Relaxed structures: Cu2InGaS4

The amount of Ag in Cu2InGaS4 was varied, by putting it in place of one Cu atom in cells of 32 and 16 atoms. In each cell the atoms and the lattice relaxed.

Cu2InGaS4 (I-42m), relaxed in PBEsol (Quantum ESPRESSO):
{"group": "I-42m", "cell": {"a": 5.392, "c": 10.675}, "sites": [["Cu", "4d", 0, 0.5, 0.25], ["Ga", "2b", 0, 0, 0.5], ["In", "2a", 0, 0, 0], ["S", "8i", 0.2351, 0.2351, 0.3652]]}

Cu2InGaS4 (I-42m), relaxed in SG4 (VASP):
{"group": "I-42m", "cell": {"a": 5.392, "c": 10.669}, "sites": [["Cu", "4d", 0, 0.5, 0.25], ["Ga", "2b", 0, 0, 0.5], ["In", "2a", 0, 0, 0], ["S", "8i", 0.2346, 0.2346, 0.3655]]}

Cu2InGaS4 (I-42m), relaxed in HSE06 (VASP):
{"group": "I-42m", "cell": {"a": 5.44, "c": 10.901}, "sites": [["Cu", "4d", 0, 0.5, 0.25], ["Ga", "2b", 0, 0, 0.5], ["In", "2a", 0, 0, 0], ["S", "8i", 0.2353, 0.2353, 0.3703]]}

Ag substituting for Cu in Cu2InGaS4 (I-42m), 12.5% Ag, relaxed in r2SCAN (VASP):
{"group": "I-4", "cell": {"a": 7.707, "c": 21.753}, "sites": [["Ag", "2b", 0, 0, 0.5], ["Cu", "2a", 0, 0, 0], ["Cu", "2c", 0, 0.5, 0.25], ["Cu", "2d", 0, 0.5, 0.75], ["Cu", "4e", 0, 0, 0.2528], ["Cu", "4f", 0, 0.5, 0.0031], ["Ga", "8g", 0.2464, 0.753, 0.8732], ["In", "8g", 0.2476, 0.248, 0.8732], ["S", "8g", 0.0149, 0.2485, 0.0595], ["S", "8g", 0.0149, 0.7535, 0.8063], ["S", "8g", 0.0157, 0.7481, 0.3091], ["S", "8g", 0.0159, 0.2679, 0.5639]]}

Ag substituting for Cu in Cu2InGaS4 (I-42m), 12.5% Ag, relaxed in PBEsol (Quantum ESPRESSO):
{"group": "I-4", "cell": {"a": 7.661, "c": 21.517}, "sites": [["Ag", "2b", 0, 0, 0.5], ["Cu", "2a", 0, 0, 0], ["Cu", "2c", 0, 0.5, 0.25], ["Cu", "2d", 0, 0.5, 0.75], ["Cu", "4e", 0, 0, 0.2527], ["Cu", "4f", 0, 0.5, 0.0032], ["Ga", "8g", 0.2463, 0.7531, 0.8732], ["In", "8g", 0.2479, 0.2481, 0.8734], ["S", "8g", 0.0142, 0.7532, 0.8053], ["S", "8g", 0.0145, 0.2485, 0.0583], ["S", "8g", 0.0153, 0.7481, 0.3081], ["S", "8g", 0.0156, 0.2677, 0.5627]]}

Ag substituting for Cu in Cu2InGaS4 (I-42m), 12.5% Ag, relaxed in SG4 (VASP):
{"group": "I-4", "cell": {"a": 7.66, "c": 21.509}, "sites": [["Ag", "2b", 0, 0, 0.5], ["Cu", "2a", 0, 0, 0], ["Cu", "2c", 0, 0.5, 0.25], ["Cu", "2d", 0, 0.5, 0.75], ["Cu", "4e", 0, 0, 0.2529], ["Cu", "4f", 0, 0.5, 0.0034], ["Ga", "8g", 0.2462, 0.7529, 0.8732], ["In", "8g", 0.2478, 0.2481, 0.8733], ["S", "8g", 0.0148, 0.7533, 0.8054], ["S", "8g", 0.015, 0.2483, 0.0585], ["S", "8g", 0.0158, 0.748, 0.3083], ["S", "8g", 0.016, 0.2677, 0.5628]]}

Ag substituting for Cu in Cu2InGaS4 (I-42m), 25% Ag, relaxed in r2SCAN (VASP):
16
Lattice="2.7344 2.7345 5.4914 -2.7344 -2.7345 5.4914 5.4754 -5.4756 0" pbc="T T T"
Cu 5.474 -2.739 2.816
S 4.186 -4.183 4.021
S 1.182 -1.373 4.142
Ga 0.036 -5.497 5.491
Ga 5.442 -5.451 5.491
In 2.753 -2.749 5.489
In 8.194 -2.73 5.489
S 4.084 -6.654 6.876
S 1.395 -4.294 6.876
S 6.752 -4.188 6.931
S 4.195 -1.291 6.931
Ag 0.002 -2.736 8.231
Cu 5.474 -2.739 8.231
Cu 2.736 -0.002 8.175
S 4.027 -4.03 9.512
S 1.556 -1.365 9.633

Ag substituting for Cu in Cu2InGaS4 (I-42m), 25% Ag, relaxed in PBEsol (Quantum ESPRESSO):
16
Lattice="2.7194 2.719 5.4254 -2.7194 -2.719 5.4254 5.4441 -5.4433 0" pbc="T T T"
Ag 2.721 -0.001 2.718
Cu 5.443 -2.723 2.782
S 4.157 -4.158 3.95
S 1.176 -1.368 4.064
Ga 0.037 -5.463 5.425
Ga 5.41 -5.421 5.425
In 2.737 -2.73 5.424
In 8.149 -2.716 5.424
S 4.062 -6.624 6.82
S 1.385 -4.26 6.82
S 6.714 -4.161 6.871
S 4.172 -1.285 6.871
Cu 5.443 -2.723 8.131
Cu 2.721 -0.001 8.068
S 4.009 -4.007 9.376
S 1.546 -1.353 9.49

Ag substituting for Cu in Cu2InGaS4 (I-42m), 25% Ag, relaxed in SG4 (VASP):
16
Lattice="2.7182 2.7178 5.4265 -2.7182 -2.7178 5.4265 5.4414 -5.4406 0" pbc="T T T"
Ag 2.719 -0.001 2.723
Cu 5.44 -2.722 2.789
S 4.156 -4.161 3.955
S 1.172 -1.367 4.068
Ga 0.039 -5.457 5.426
Ga 5.405 -5.422 5.426
In 2.736 -2.729 5.424
In 8.144 -2.714 5.424
S 4.061 -6.62 6.821
S 1.383 -4.259 6.821
S 6.707 -4.161 6.866
S 4.174 -1.282 6.866
Cu 5.44 -2.722 8.13
Cu 2.719 -0.001 8.064
S 4.006 -4 9.381
S 1.548 -1.353 9.494

Ag substituting for Cu in Cu2InGaS4 (I-42m), 25% Ag, relaxed in HSE06 (VASP):
16
Lattice="2.7324 2.7326 5.5493 -2.7324 -2.7326 5.5493 5.4689 -5.4692 0" pbc="T T T"
Cu 5.468 -2.736 2.842
S 4.181 -4.178 4.095
S 1.195 -1.37 4.206
In 2.721 -8.185 5.548
Ga 0.031 -5.488 5.549
Ga 5.44 -5.449 5.549
In 2.75 -2.751 5.548
S 4.085 -6.657 6.929
S 1.385 -4.279 6.929
S 6.748 -4.178 6.97
S 4.188 -1.294 6.97
Ag 0.001 -2.734 8.323
Cu 5.468 -2.736 8.318
Cu 2.733 -0.001 8.26
S 4.022 -4.026 9.644
S 1.54 -1.364 9.756
